Relaxed structures: Si2H2Cl4

In Si2H2Cl4, every Si atom was replaced by Ge or Sn. Each began in the structure of Si2H2Cl4, and the atoms and the lattice relaxed within its symmetry.

Si2H2Cl4 (P21/c), relaxed in LDA (SIESTA):
{"group": "P2_1/c", "cell": {"a": 6.613, "b": 5.972, "c": 7.97, "beta": 105.79}, "sites": [["Cl", "4e", 0.2178, 0.6318, 0.4791], ["Cl", "4e", 0.3895, 0.1304, 0.6593], ["H", "4e", 0.1698, 0.06, 0.2916], ["Si", "4e", 0.1591, 0.5269, 0.9665]]}

Ge2H2Cl4 (P21/c), relaxed in LDA (SIESTA):
{"group": "P2_1/c", "cell": {"a": 6.803, "b": 6.106, "c": 7.713, "beta": 105.54}, "sites": [["Cl", "4e", 0.2198, 0.6277, 0.4766], ["Cl", "4e", 0.3935, 0.1408, 0.6618], ["Ge", "4e", 0.1561, 0.5207, 0.9548], ["H", "4e", 0.1738, 0.0562, 0.2684]]}

Sn2H2Cl4 (P21/c), relaxed in LDA (SIESTA):
{"group": "P2_1/c", "cell": {"a": 7.213, "b": 5.928, "c": 8.067, "beta": 106.7}, "sites": [["Cl", "4e", 0.2137, 0.5867, 0.4452], ["Cl", "4e", 0.4221, 0.1303, 0.6673], ["H", "4e", 0.2016, 0.0924, 0.2525], ["Sn", "4e", 0.1637, 0.5132, 0.9389]]}

Ge2H2Cl4 (P21/c), held on the lattice of Si2H2Cl4, relaxed in r2SCAN+D3(BJ) (our DFT code):
{"group": "P2_1/c", "cell": {"a": 7.027, "b": 6.516, "c": 8.347, "beta": 105.58}, "sites": [["Cl", "4e", 0.2132, 0.6518, 0.482], ["Cl", "4e", 0.3784, 0.1269, 0.655], ["Ge", "4e", 0.1546, 0.5235, 0.9647], ["H", "4e", 0.1703, 0.0508, 0.2966]]}

Ge2H2Cl4 (P21/c), held on the lattice of Si2H2Cl4, relaxed in rVV10 (our DFT code):
{"group": "P2_1/c", "cell": {"a": 7.028, "b": 6.426, "c": 8.204, "beta": 105.66}, "sites": [["Cl", "4e", 0.2152, 0.642, 0.4782], ["Cl", "4e", 0.3843, 0.1325, 0.6587], ["Ge", "4e", 0.1561, 0.5224, 0.9614], ["H", "4e", 0.1725, 0.0542, 0.2881]]}

Ge2H2Cl4 (P21/c), held on the lattice of Si2H2Cl4, relaxed in r2SCAN+rVV10 (our DFT code):
{"group": "P2_1/c", "cell": {"a": 6.99, "b": 6.47, "c": 8.297, "beta": 105.57}, "sites": [["Cl", "4e", 0.2137, 0.6494, 0.4808], ["Cl", "4e", 0.3806, 0.1274, 0.6555], ["Ge", "4e", 0.155, 0.5233, 0.9639], ["H", "4e", 0.1706, 0.0521, 0.2947]]}

Ge2H2Cl4 (P21/c), held on the lattice of Si2H2Cl4, relaxed in LDA (SIESTA):
{"group": "P2_1/c", "cell": {"a": 6.615, "b": 5.991, "c": 7.939, "beta": 105.68}, "sites": [["Cl", "4e", 0.2218, 0.6196, 0.4766], ["Cl", "4e", 0.3991, 0.1376, 0.6629], ["Ge", "4e", 0.1588, 0.5222, 0.9553], ["H", "4e", 0.1782, 0.0606, 0.2757]]}
